PbNiAsO4 (P-1)

The starting structure is that of CuPbAsO4 (P-1), with Cu replaced by Ni.

Method
VASP relaxed the atoms and the lattice in PBE+U, with PBE PAW potentials (O, Ni_pv, As, Pb_d), a 520 eV cutoff, Gaussian smearing of 0.05 eV, U = 6.2 eV on Ni d and 5×4×3 k-points along the computed cell's own vectors. r2SCAN was run once at that geometry, with no U, from the same starting spins. The spins are collinear and spin–orbit coupling is left out, so no moment has an orbital part. An atom's moment is the part within a sphere round it, so the atoms' moments needn't add up to the cell's. In a test, such moments on V to Ni lay typically 0.2 to 0.4 μB from measured ordered moments. In a test, a search of spin orders like the one below ended with antiparallel spins for three in four known antiferromagnets, and with parallel ones for seven in eight ferromagnets.

Computing times, on virtual CPUs of a shared Intel Xeon server
Method | k-points | Work | Runs | Total CPU time
PBE+U (VASP) | 5×4×3 | 1 cell of 14 atoms, relaxed | 40 | 39 h
r2SCAN (VASP) | 5×4×3 | 1 cell of 14 atoms, fixed geometry | 1 | 64 min
A total includes any relaxation, mostly from another method's geometry, and further runs for band edges, spin states, other properties or references, whose cells and meshes can differ.

The PBE+U formation energy is against the pure elements, each relaxed by the same method but with no U on Ni. It includes the fitted corrections of Wang et al. (2021) that the Materials Project uses: −0.687 eV for each O and −2.541 eV for each Ni. In a test on known compounds, such values lay typically 0.05 eV per atom from measured enthalpies, and over 0.18 in one case of ten. It doesn't show whether the crystal is stable against other compounds.

Structure
The crystal is triclinic (P-1). Its 14-atom cell in JSON:
{"lattice_angstrom": [[4.892, -0.0008, -0.3775], [0.5899, 5.8797, 0.381], [1.4419, 2.0222, 8.6027]], "species": ["O", "O", "O", "O", "O", "O", "O", "O", "Ni", "Ni", "As", "As", "Pb", "Pb"], "fractional": [[0.6618, 0.088, 0.2138], [0.3382, 0.912, 0.7862], [0.239, 0.361, 0.5596], [0.5965, 0.3326, 0.7859], [0.7476, 0.085, 0.5597], [0.2524, 0.915, 0.4403], [0.761, 0.639, 0.4404], [0.4035, 0.6674, 0.2141], [0.3845, 0.8021, 0.9996], [0.6155, 0.1979, 0.0004], [0.519, 0.8276, 0.3274], [0.481, 0.1724, 0.6726], [0.0157, 0.3209, 0.3416], [0.9843, 0.6791, 0.6584]]}

Spin moments in μB, in the same order of atoms:
PBE+U: −0.02 0.02 0.00 −0.02 0.00 0.00 0.00 0.02 1.06 −1.06 0.00 0.00 0.00 0.00
r2SCAN: −0.04 0.04 0.00 −0.04 0.00 0.00 0.00 0.04 1.03 −1.03 0.00 0.00 0.00 0.00

Results
Net spin moment of the 14-atom cell: PBE+U gives 0.00 μB, r2SCAN gives 0.00 μB
Formation energy: PBE+U gives −1.376 eV/atom
Volume: PBE+U gives 17.60 Å³ per atom

In PBE+U the state given has antiparallel spins that cancel, and a gap at the computed k-points. Its spins started with sizes of 3 μB on Ni. The crystal was first relaxed from a start with parallel spins, and two other patterns of signs were then tried at that geometry. The lower lay 424 meV per atom of Ni below the first state, so it was relaxed in its turn and is the one given. The first had parallel spins, with a net moment of 2.00 μB for this cell. An order that wasn't tried may lie lower. The relaxation kept the symmetry of the atoms and their starting spins. Any distortions of under 0.02 Å were then averaged out.